Relaxed structures: Ti4Al2CN

Films of Ti4Al2CN with (11-20) faces were cut to different thicknesses. Each has the bulk's composition, and bare surfaces. The in-plane lattice was held at the bulk's, and all atoms relaxed.

The (11-20) surface of Ti4Al2CN (P-3m1), 4.5 Å film, relaxed in PBE:
24
Lattice="13.6662 0 0 0 5.2538 0 0 0 16.0333" pbc="T T F"
C 6.833 2.627 6.535
Al 3.358 0.691 6.626
Ti 8.001 0.993 6.612
Ti 12.582 1.015 6.613
N 0 2.627 6.573
Ti 1.085 4.239 6.613
Ti 5.665 4.261 6.612
Al 10.308 4.563 6.626
N 0 0 8.017
C 6.833 0 8.017
Ti 1.153 1.729 8.017
Ti 5.664 1.741 8.017
Al 10.302 1.883 8.017
Al 3.364 3.37 8.017
Ti 8.002 3.513 8.017
Ti 12.514 3.525 8.017
Al 3.358 0.691 9.407
Ti 8.001 0.993 9.422
Ti 12.582 1.015 9.421
Ti 1.085 4.239 9.421
Ti 5.665 4.261 9.422
Al 10.308 4.563 9.407
N 0 2.627 9.46
C 6.833 2.627 9.499

The (11-20) surface of Ti4Al2CN (P-3m1), 6.1 Å film, relaxed in PBE:
32
Lattice="13.6662 0 0 0 5.2538 0 0 0 17.55" pbc="T T F"
C 6.833 2.627 6.529
Ti 7.986 1.006 6.551
Ti 12.601 1.01 6.561
N 0 2.627 6.616
Ti 1.065 4.244 6.561
Ti 5.68 4.247 6.551
Al 3.366 0.653 6.821
Al 10.3 4.6 6.821
C 6.833 0 7.921
Al 10.282 1.877 7.913
Al 3.384 3.377 7.913
N 0 0 7.962
Ti 5.677 1.754 8.038
Ti 7.989 3.5 8.038
Ti 1.14 1.73 8.065
Ti 12.526 3.524 8.065
Ti 7.989 0.873 9.512
Ti 12.526 0.897 9.485
Ti 1.14 4.357 9.485
Ti 5.677 4.381 9.512
Al 3.384 0.75 9.637
N 0 2.627 9.588
C 6.833 2.627 9.628
Al 10.282 4.504 9.637
Al 10.3 1.974 10.729
Al 3.366 3.28 10.729
N 0 0 10.933
C 6.833 0 11.021
Ti 1.065 1.617 10.989
Ti 5.68 1.62 10.999
Ti 7.986 3.633 10.999
Ti 12.601 3.637 10.989

The (11-20) surface of Ti4Al2CN (P-3m1), 7.6 Å film, relaxed in PBE:
40
Lattice="13.6662 0 0 0 5.2538 0 0 0 19.0666" pbc="T T F"
C 6.833 2.627 6.513
Ti 8.01 1.007 6.563
Ti 12.593 1 6.584
N 0 2.627 6.593
Ti 5.656 4.247 6.563
Ti 1.073 4.254 6.584
Al 3.37 0.697 6.788
Al 10.297 4.557 6.788
C 6.833 0 7.925
N 0 0 8.001
Ti 1.133 1.728 8.023
Ti 5.681 1.749 7.99
Al 10.289 1.858 8.002
Al 3.377 3.396 8.002
Ti 7.985 3.505 7.99
Ti 12.533 3.526 8.023
Al 3.402 0.896 9.533
Ti 7.988 0.872 9.533
Ti 12.52 0.875 9.533
N 0 2.627 9.533
C 6.833 2.627 9.533
Ti 1.146 4.379 9.533
Ti 5.678 4.382 9.533
Al 10.264 4.358 9.533
Ti 1.133 1.728 11.044
Ti 12.533 3.526 11.044
N 0 0 11.065
C 6.833 0 11.142
Ti 5.681 1.749 11.076
Al 10.289 1.858 11.064
Al 3.377 3.396 11.064
Ti 7.985 3.505 11.076
Al 3.37 0.697 12.278
Al 10.297 4.557 12.278
Ti 8.01 1.007 12.503
Ti 12.593 1 12.483
N 0 2.627 12.474
Ti 5.656 4.247 12.503
Ti 1.073 4.254 12.483
C 6.833 2.627 12.553
